Magnetic moments of K2Nb4V2O13 (C2/m)

The starting structure is that of K2Fe2Nb4O13 (C2/m), with Fe replaced by V.

VASP relaxed the atoms and the lattice in PBE+U, with PBE PAW potentials (O, K_sv, V_pv, Nb_pv), a 520 eV cutoff, Gaussian smearing of 0.05 eV, U = 3.25 eV on V d and 6×6×3 k-points along the computed cell's own vectors. r2SCAN was run once at that geometry, with no U, from the same starting spins. The spins are collinear and spin–orbit coupling is left out, so no moment has an orbital part. An atom's moment is the part within a sphere round it, so the atoms' moments needn't add up to the cell's. In a test, such moments on V to Ni lay typically 0.2 to 0.4 μB from measured ordered moments. In a test, a search of spin orders like the one below ended with antiparallel spins for three in four known antiferromagnets, and with parallel ones for seven in eight ferromagnets.

Computing times, on virtual CPUs of a shared Intel Xeon server
Method | k-points | Work | Runs | Total CPU time
PBE+U (VASP) | 6×6×3 | 1 cell of 21 atoms, relaxed | 10 | 8.2 h
r2SCAN (VASP) | 6×6×3 | 1 cell of 21 atoms, fixed geometry | 1 | 2.1 h
A total includes any relaxation, mostly from another method's geometry, and further runs for band edges, spin states, other properties or references, whose cells and meshes can differ.

The PBE+U formation energy is against the pure elements, each relaxed by the same method but with no U on V. It includes the fitted corrections of Wang et al. (2021) that the Materials Project uses: −0.687 eV for each O and −1.700 eV for each V. In a test on known compounds, such values lay typically 0.05 eV per atom from measured enthalpies, and over 0.18 in one case of ten. It doesn't show whether the crystal is stable against other compounds.

Net spin moment of the 21-atom cell: PBE+U gives 0.00 μB, r2SCAN gives 0.00 μB
Formation energy: PBE+U gives −2.805 eV/atom
Volume: PBE+U gives 14.56 Å³ per atom

In PBE+U the state given has antiparallel spins that cancel, and a gap at the computed k-points. Its spins started with sizes of 3 μB on V. The crystal was first relaxed from a start with parallel spins, and one other pattern of signs was then tried at that geometry. That lay 4 meV per atom of V below the first state, so it was relaxed in its turn and is the one given. The first had parallel spins, with a net moment of 5.67 μB for this cell. So small a difference leaves the true order open. The relaxation kept the symmetry of the atoms and their starting spins. Any distortions of under 0.02 Å were then averaged out.

The crystal is monoclinic (C2/m). Its 21-atom cell in JSON:
{"lattice_angstrom": [[0.0, -4.0199, 0.0], [-7.9952, 2.01, -0.0323], [1.6382, 0.0, -9.5091]], "species": ["O", "O", "O", "O", "O", "O", "O", "O", "O", "O", "O", "O", "O", "K", "K", "V", "V", "Nb", "Nb", "Nb", "Nb"], "fractional": [[0.6282, 0.2564, 0.6135], [0.3718, 0.7436, 0.3865], [0.0, 0.0, 0.5], [0.6984, 0.3968, 0.9329], [0.3016, 0.6032, 0.0671], [0.169, 0.338, 0.4219], [0.831, 0.662, 0.5781], [0.0653, 0.1306, 0.803], [0.773, 0.5459, 0.2542], [0.227, 0.4541, 0.7458], [0.9347, 0.8694, 0.197], [0.1309, 0.2618, 0.1094], [0.8691, 0.7382, 0.8906], [0.5544, 0.1088, 0.254], [0.4456, 0.8912, 0.746], [0.7582, 0.5164, 0.7344], [0.2418, 0.4836, 0.2656], [0.8375, 0.6749, 0.0669], [0.8784, 0.7568, 0.4181], [0.1625, 0.3251, 0.9331], [0.1216, 0.2432, 0.5819]]}

Spin moments in μB, in the same order of atoms:
PBE+U: 0.00 0.00 0.00 0.00 0.00 0.05 −0.05 0.00 0.00 0.00 0.00 0.02 −0.02 0.00 0.00 2.52 −2.52 0.05 0.07 −0.05 −0.07
r2SCAN: 0.00 0.00 0.00 0.00 0.00 0.05 −0.05 0.01 −0.01 0.01 −0.01 0.02 −0.02 0.00 0.00 2.38 −2.38 0.07 0.10 −0.07 −0.10